Relaxed structures: In5GaP6

In In5GaP6, one In atom in 10 (site 1 of 5) was replaced by Zn, Ge or Cd. All runs used one cell of 24 atoms, in which the atoms and the lattice relaxed.

In5GaP6 (Pm), relaxed in LDA (Quantum ESPRESSO):
{"group": "Pm", "cell": {"a": 7.049, "b": 4.065, "c": 9.959, "beta": 90.07}, "sites": [["Ga", "1b", 0.8326, 0.5, 0.3333], ["In", "1a", 0.3329, 0, 0.3328], ["In", "1a", 0.6696, 0, 0.6593], ["In", "1a", 0.9971, 0, 0.0074], ["In", "1b", 0.163, 0.5, 0.6679], ["In", "1b", 0.5037, 0.5, 0.9998], ["P", "1a", 0.3318, 0, 0.5843], ["P", "1a", 0.6692, 0, 0.9114], ["P", "1a", 0.9852, 0, 0.2604], ["P", "1b", 0.1653, 0.5, 0.921], ["P", "1b", 0.5153, 0.5, 0.2532], ["P", "1b", 0.8343, 0.5, 0.569]]}

Zn substituting for In (site 1 of 5) in In5GaP6 (Pm), 1 in 10, relaxed in LDA (Quantum ESPRESSO):
24
Lattice="0 -8.0402 0 6.9723 -4.0201 -0.0066 -0.0093 4.0201 9.9299" pbc="T T T"
In 3.478 -10.018 0.015
In 3.478 -6.062 0.015
P 5.887 -10.168 0.723
P 5.887 -5.912 0.723
P 2.17 -8.04 0.834
P 2.306 -4.02 0.883
In 5.84 -10.055 3.22
In 5.84 -6.025 3.22
In 2.289 0 3.33
In 2.293 -4.02 3.376
P 4.66 -8.04 4.112
P 4.663 -4.02 4.132
P 1.141 -6.034 4.304
P 1.141 -2.007 4.304
In 4.69 -8.04 6.624
In 4.65 -4.02 6.627
Ga 1.137 -5.998 6.651
Ga 1.137 -2.042 6.651
P 3.373 -6.039 7.426
P 3.373 -2.002 7.426
P 0.104 0 7.368
P 0.1 -4.02 7.494
Zn 0.012 -4.02 9.826
In 6.945 -4.02 9.873

Ge substituting for In (site 1 of 5) in In5GaP6 (Pm), 1 in 10, relaxed in LDA (Quantum ESPRESSO):
24
Lattice="0 -8.1313 0 7.0377 -4.0657 0.0095 0.0134 4.0657 9.8914" pbc="T T T"
P 5.927 -10.249 0.727
P 5.927 -6.013 0.727
P 2.243 -8.131 0.838
P 2.327 -4.066 0.893
In 5.911 -10.185 3.267
In 5.911 -6.078 3.267
In 2.323 -4.066 3.396
In 2.299 0 3.388
P 4.715 -8.131 4.061
P 4.706 -4.066 4.11
P 1.159 -6.087 4.298
P 1.159 -2.045 4.298
In 4.714 -8.131 6.595
In 4.708 -4.066 6.61
Ga 1.177 -2.031 6.655
Ga 1.177 2.031 6.655
P 0.108 0 7.311
P 3.428 -6.101 7.373
P 0.106 -4.066 7.441
P 3.428 -2.031 7.373
Ge 0.046 -4.066 9.828
In 0.045 0 9.809
In 3.505 -2.021 9.881
In 3.505 2.021 9.881

Cd substituting for In (site 1 of 5) in In5GaP6 (Pm), 1 in 10, relaxed in LDA (Quantum ESPRESSO):
24
Lattice="0 -8.091 0 7.0189 -4.0455 -0.0176 -0.0249 4.0455 10.0043" pbc="T T T"
In 3.49 -10.094 0.001
In 3.49 -6.088 0.001
P 5.867 -10.133 0.788
P 5.867 -6.049 0.788
P 2.29 -8.091 0.882
P 2.319 -4.046 0.882
In 5.862 -10.105 3.288
In 5.862 -6.077 3.288
In 2.308 -4.046 3.392
In 2.317 0 3.367
P 4.676 -8.091 4.176
P 4.683 -4.046 4.159
P 1.156 -6.077 4.307
P 1.156 -2.014 4.307
In 4.685 -8.091 6.678
Ga 1.151 -6.054 6.658
In 4.67 -4.046 6.668
Ga 1.151 -2.037 6.658
P 0.1 -4.046 7.399
P 0.094 0 7.411
P 3.384 -6.07 7.477
P 3.384 -2.021 7.477
Cd -0.018 -4.046 9.881
In 6.989 -4.046 9.921
